Relaxed structures: Ti3Al

In Ti3Al, one Al atom in 6 was replaced by Mg, Cr or Pd. All runs used one cell of 24 atoms, in which the atoms and the lattice relaxed.

Ti3Al (P63/mmc), relaxed in vdW-DF3-opt2 (Quantum ESPRESSO):
{"group": "P6_3/mmc", "cell": {"a": 5.709, "c": 4.624}, "sites": [["Al", "2c", "1/3", "2/3", 0.25], ["Ti", "6h", 0.1695, 0.339, 0.75]]}

Mg substituting for Al in Ti3Al (P63/mmc), 1 in 6, relaxed in r2SCAN (our DFT code):
{"group": "R32", "cell": {"a": 10.003, "c": 13.947}, "sites": [["Al", "6c", 0, 0, 0.1669], ["Al", "9d", 0, 0.3346, 0], ["Mg", "3b", 0, 0, 0.5], ["Ti", "9d", 0, 0.8376, 0], ["Ti", "9e", 0, 0.4965, 0.5], ["Ti", "18f", 0.0006, 0.8342, 0.6686], ["Ti", "18f", 0.0046, 0.4988, 0.8329]]}

Mg substituting for Al in Ti3Al (P63/mmc), 1 in 6, relaxed in PBEsol (GPAW):
{"group": "R32", "cell": {"a": 9.895, "c": 13.861}, "sites": [["Al", "6c", 0, 0, 0.1668], ["Al", "9d", 0, 0.3345, 0], ["Mg", "3b", 0, 0, 0.5], ["Ti", "9d", 0, 0.8369, 0], ["Ti", "9e", 0, 0.4967, 0.5], ["Ti", "18f", 0.0005, 0.8335, 0.6689], ["Ti", "18f", 0.0045, 0.4993, 0.8328]]}

Mg substituting for Al in Ti3Al (P63/mmc), 1 in 6, relaxed in LDA (our DFT code):
{"group": "R32", "cell": {"a": 9.771, "c": 13.73}, "sites": [["Al", "6c", 0, 0, 0.1667], ["Al", "9d", 0, 0.3345, 0], ["Mg", "3b", 0, 0, 0.5], ["Ti", "9d", 0, 0.8371, 0], ["Ti", "9e", 0, 0.4964, 0.5], ["Ti", "18f", 0.0005, 0.8337, 0.669], ["Ti", "18f", 0.0046, 0.4994, 0.8328]]}

Mg substituting for Al in Ti3Al (P63/mmc), 1 in 6, relaxed in r2SCAN+rVV10 (our DFT code):
{"group": "R32", "cell": {"a": 9.978, "c": 13.919}, "sites": [["Al", "6c", 0, 0, 0.1669], ["Al", "9d", 0, 0.3346, 0], ["Mg", "3b", 0, 0, 0.5], ["Ti", "9d", 0, 0.8375, 0], ["Ti", "9e", 0, 0.4965, 0.5], ["Ti", "18f", 0.0006, 0.8341, 0.6686], ["Ti", "18f", 0.0045, 0.4987, 0.8329]]}

Cr substituting for Al in Ti3Al (P63/mmc), 1 in 6, spin-polarized, relaxed in r2SCAN (our DFT code):
{"group": "R32", "cell": {"a": 9.956, "c": 13.915}, "sites": [["Al", "6c", 0, 0, 0.1657], ["Al", "9d", 0, 0.333, 0], ["Cr", "3b", 0, 0, 0.5], ["Ti", "9d", 0, 0.8358, 0], ["Ti", "9e", 0, 0.4968, 0.5], ["Ti", "18f", 0.0003, 0.4959, 0.8331], ["Ti", "18f", 0.0005, 0.8375, 0.3332]]}

Cr substituting for Al in Ti3Al (P63/mmc), 1 in 6, spin-polarized, relaxed in PBEsol (GPAW):
{"group": "R32", "cell": {"a": 9.835, "c": 13.787}, "sites": [["Al", "6c", 0, 0, 0.1656], ["Al", "9d", 0, 0.3324, 0], ["Cr", "3b", 0, 0, 0.5], ["Ti", "9d", 0, 0.8348, 0], ["Ti", "9e", 0, 0.4973, 0.5], ["Ti", "18f", 0.0006, 0.8382, 0.3345], ["Ti", "18f", 0.0023, 0.4977, 0.1665]]}

Cr substituting for Al in Ti3Al (P63/mmc), 1 in 6, spin-polarized, relaxed in LDA (our DFT code) (doubtful):
{"group": "R32", "cell": {"a": 9.708, "c": 13.643}, "sites": [["Al", "6c", 0, 0, 0.1654], ["Al", "9d", 0, 0.332, 0], ["Cr", "3b", 0, 0, 0.5], ["Ti", "9d", 0, 0.8345, 0], ["Ti", "9e", 0, 0.4971, 0.5], ["Ti", "18f", 0.0012, 0.8394, 0.3346], ["Ti", "18f", 0.0049, 0.4992, 0.1665]]}

Cr substituting for Al in Ti3Al (P63/mmc), 1 in 6, spin-polarized, relaxed in r2SCAN+rVV10 (our DFT code):
{"group": "R32", "cell": {"a": 9.929, "c": 13.883}, "sites": [["Al", "6c", 0, 0, 0.3343], ["Al", "9e", 0, 0.3329, 0.5], ["Cr", "3a", 0, 0, 0], ["Ti", "9d", 0, 0.4969, 0], ["Ti", "9e", 0, 0.8359, 0.5], ["Ti", "18f", 0.0004, 0.8374, 0.8333], ["Ti", "18f", 0.0004, 0.496, 0.3332]]}

Pd substituting for Al in Ti3Al (P63/mmc), 1 in 6, relaxed in r2SCAN (our DFT code):
{"group": "R32", "cell": {"a": 9.911, "c": 13.971}, "sites": [["Al", "6c", 0, 0, 0.3341], ["Al", "9e", 0, 0.3331, 0.5], ["Pd", "3a", 0, 0, 0], ["Ti", "9d", 0, 0.4958, 0], ["Ti", "9e", 0, 0.8353, 0.5], ["Ti", "18f", 0.0009, 0.8372, 0.8314], ["Ti", "18f", 0.0011, 0.4959, 0.333]]}

Pd substituting for Al in Ti3Al (P63/mmc), 1 in 6, relaxed in PBEsol (GPAW):
{"group": "R32", "cell": {"a": 9.812, "c": 13.881}, "sites": [["Al", "6c", 0, 0, 0.1657], ["Al", "9d", 0, 0.3331, 0], ["Pd", "3b", 0, 0, 0.5], ["Ti", "9d", 0, 0.8345, 0], ["Ti", "9e", 0, 0.4959, 0.5], ["Ti", "18f", 0.0008, 0.4966, 0.833], ["Ti", "18f", 0.001, 0.8366, 0.3314]]}

Pd substituting for Al in Ti3Al (P63/mmc), 1 in 6, relaxed in vdW-DF3-opt2 (Quantum ESPRESSO):
{"group": "R32", "cell": {"a": 9.852, "c": 13.943}, "sites": [["Al", "6c", 0, 0, 0.1657], ["Al", "9d", 0, 0.3331, 0], ["Pd", "3b", 0, 0, 0.5], ["Ti", "9d", 0, 0.8343, 0], ["Ti", "9e", 0, 0.496, 0.5], ["Ti", "18f", 0.001, 0.4969, 0.833], ["Ti", "18f", 0.0011, 0.8363, 0.3313]]}

Pd substituting for Al in Ti3Al (P63/mmc), 1 in 6, relaxed in LDA (our DFT code):
{"group": "R32", "cell": {"a": 9.694, "c": 13.744}, "sites": [["Al", "6c", 0, 0, 0.3345], ["Al", "9e", 0, 0.3331, 0.5], ["Pd", "3a", 0, 0, 0], ["Ti", "9d", 0, 0.4957, 0], ["Ti", "9e", 0, 0.8345, 0.5], ["Ti", "18f", 0.0008, 0.4967, 0.333], ["Ti", "18f", 0.001, 0.8366, 0.8313]]}

Pd substituting for Al in Ti3Al (P63/mmc), 1 in 6, relaxed in r2SCAN+rVV10 (our DFT code):
{"group": "R32", "cell": {"a": 9.886, "c": 13.938}, "sites": [["Al", "6c", 0, 0, 0.1658], ["Al", "9d", 0, 0.3331, 0], ["Pd", "3b", 0, 0, 0.5], ["Ti", "9d", 0, 0.8352, 0], ["Ti", "9e", 0, 0.4957, 0.5], ["Ti", "18f", 0.0008, 0.8371, 0.3314], ["Ti", "18f", 0.0008, 0.4959, 0.833]]}
